Crystal record: Sr2CoAuIn4 (Amm2)

This crystal was derived from Sr2PdAuIn4 (Amm2) by replacing Pd by Co.

How was it computed?
The DFT code relaxed the cell in r2SCAN, with the DFT code's soft PAW datasets, plane waves to 500 eV, Gaussian smearing of 0.1 eV. A copy was also relaxed with the hybrid HSE06, PBEsol and the machine-learned potential MACE-MPA-0.

Computing times, on virtual CPUs of a shared AMD EPYC server
Method | k-points | One run
r2SCAN | 5×8×8 | 2.3 min on 1 CPU
PBEsol | 5×8×8 | 87 s on 1 CPU
r2SCAN+rVV10 | 5×8×8 | 84 s on 1 CPU
HSE06 | 4×7×7 | 94 s on 6 CPUs
HISS | 4×7×7 | 97 s on 6 CPUs
MACE-MPA-0 | n/a | under 1 s on 1 CPU
One run is the wall time to compute the 8-atom cell from scratch, at fixed geometry with those k-points, plus any analysis of its bands, orbitals and charges, which differs between methods.

The properties listed below are for a state with no moment on Co. HSE06 tends to make a metal's bands too wide and its moments too large, so a GGA is often nearer to measurement. The density of states is a broadened average over interpolated bands, and can be 20% or more from the value at the Fermi level itself.

Where are the atoms?
The crystal is orthorhombic (Amm2). Its primitive cell in fractional coordinates:
a, b, c = 7.898, 6.09, 6.09 Å; α, β, γ = 42.63°, 90°, 90°
Sr 0 0.0096 0.0096
Sr 0.5 0.1194 0.1194
Co 0 0.2812 0.2812
In 0.1831 0.7197 0.7197
In 0.8169 0.7197 0.7197
In 0.2872 0.4031 0.4031
In 0.7128 0.4031 0.4031
Au 0.5 0.839 0.839

What does the calculation predict?
Method | Formation energy (eV/atom) | Volume per atom (Å³) | Bulk modulus (GPa) | Density of states at E_F (states/eV per atom)
r2SCAN | −0.393 | 24.80 | n/a | 0.59
HSE06 | −0.280 | 24.76 | n/a | 0.43
PBEsol | −0.371 | 23.91 | n/a | 0.61
MACE-MPA-0 | −0.357 | 25.23 | 45 | n/a

It has no band gap in r2SCAN, and the states at the Fermi level are mainly In p and Co d. It has none in HSE06 or HISS either.

What is known of its stability?
At 0 K, MACE-MPA-0 finds no imaginary vibration in a supercell of 64 atoms.